Relaxed structures: SnBi2ZrO6

Shear strain was applied to SnBi2ZrO6 between [0001] and [1-100]. The strain is the decrease of the right angle between them, in hundredths of a radian. Indices refer to the conventional cell of the ordered crystal (R3). Only the atoms relaxed in the strained cells.

SnBi2ZrO6 (R3), +1.5% shear strain between [0001] and [1-100], relaxed in HSE06 (VASP):
10
Lattice="4.8764 1.7794 3.0195 4.8367 -3.4505 0 4.8764 1.7794 -3.0195" pbc="T T T"
O 8.109 -0.442 -1.821
O 5.668 -1.274 -0.841
O 5.692 1.402 -0.679
Sn 4.948 -3.369 -0.035
Bi 4.129 0.078 -0.015
Zr 7.258 0.058 0.013
Bi 11.412 0.09 0.016
O 8.111 1.834 0.526
O 8.159 -1.28 1.328
O 5.693 -0.069 1.507

SnBi2ZrO6 (R3), +1.5% shear strain between [0001] and [1-100], relaxed in r2SCAN (VASP):
10
Lattice="4.7985 1.7836 3.0267 4.7595 -3.4587 0 4.7985 1.7836 -3.0267" pbc="T T T"
O 8.017 -0.428 -1.833
O 5.579 -1.255 -0.847
O 5.59 1.412 -0.667
Sn 0.128 0.045 -0.021
Bi 3.997 0.06 -0.009
Zr 7.157 0.058 0.006
Bi 11.175 0.089 0.01
O 8.034 1.854 0.514
O 8.05 -1.286 1.331
O 5.588 -0.069 1.517

SnBi2ZrO6 (R3), +3% shear strain between [0001] and [1-100], relaxed in HSE06 (VASP):
10
Lattice="4.8896 1.8154 3.0195 4.8103 -3.4144 0 4.8896 1.8154 -3.0195" pbc="T T T"
O 8.093 -0.393 -1.826
O 5.658 -1.252 -0.842
O 5.694 1.443 -0.676
Sn 4.937 -3.291 -0.05
Bi 4.126 0.14 -0.019
Zr 7.254 0.114 0.019
Bi 11.42 0.177 0.026
O 8.105 1.869 0.545
O 8.171 -1.229 1.328
O 5.692 -0.037 1.496

SnBi2ZrO6 (R3), +3% shear strain between [0001] and [1-100], relaxed in PBEsol (Quantum ESPRESSO):
10
Lattice="4.8321 1.8061 3.004 4.7538 -3.3969 0 4.8321 1.8061 -3.004" pbc="T T T"
O 8.017 -0.287 -1.846
O 5.631 -1.244 -0.823
O 5.63 1.456 -0.692
Sn 0.154 0.041 -0.02
Bi 3.992 0.091 -0.007
Zr 7.173 0.113 0.002
Bi 11.244 0.172 0.009
O 8.063 1.868 0.577
O 8.056 -1.268 1.272
O 5.624 0.007 1.527

SnBi2ZrO6 (R3), +3% shear strain between [0001] and [1-100], relaxed in r2SCAN (VASP):
10
Lattice="4.8115 1.8198 3.0267 4.7334 -3.4226 0 4.8115 1.8198 -3.0267" pbc="T T T"
O 8 -0.38 -1.841
O 5.571 -1.235 -0.843
O 5.593 1.452 -0.662
Sn 4.874 -3.338 -0.037
Bi 3.995 0.117 -0.015
Zr 7.155 0.115 0.01
Bi 11.182 0.178 0.017
O 8.032 1.889 0.527
O 8.059 -1.229 1.338
O 5.587 -0.035 1.507

SnBi2ZrO6 (R3), +4.5% shear strain between [0001] and [1-100], relaxed in HSE06 (VASP):
10
Lattice="4.9028 1.8515 3.0195 4.7839 -3.3784 0 4.9028 1.8515 -3.0195" pbc="T T T"
O 8.08 -0.341 -1.832
O 5.655 -1.222 -0.842
O 5.695 1.487 -0.67
Sn 4.921 -3.236 -0.058
Bi 4.123 0.192 -0.018
Zr 7.253 0.169 0.019
Bi 11.422 0.263 0.034
O 8.109 1.913 0.549
O 8.178 -1.172 1.329
O 5.69 0.002 1.489

SnBi2ZrO6 (R3), +4.5% shear strain between [0001] and [1-100], relaxed in PBEsol (Quantum ESPRESSO):
10
Lattice="4.8452 1.842 3.004 4.7276 -3.361 0 4.8452 1.842 -3.004" pbc="T T T"
O 8.002 -0.233 -1.854
O 5.632 -1.215 -0.818
O 5.63 1.499 -0.685
Sn 0.161 0.058 -0.028
Bi 3.993 0.136 -0.01
Zr 7.172 0.169 0.002
Bi 11.247 0.259 0.013
O 8.071 1.91 0.579
O 8.057 -1.208 1.28
O 5.621 0.048 1.522

SnBi2ZrO6 (R3), +4.5% shear strain between [0001] and [1-100], relaxed in r2SCAN (VASP):
10
Lattice="4.8245 1.8559 3.0267 4.7074 -3.3864 0 4.8245 1.8559 -3.0267" pbc="T T T"
O 7.983 -0.327 -1.849
O 5.567 -1.21 -0.839
O 5.593 1.494 -0.66
Sn 4.862 -3.276 -0.047
Bi 3.994 0.168 -0.017
Zr 7.152 0.171 0.012
Bi 11.19 0.266 0.023
O 8.032 1.929 0.535
O 8.062 -1.172 1.342
O 5.585 0.006 1.501
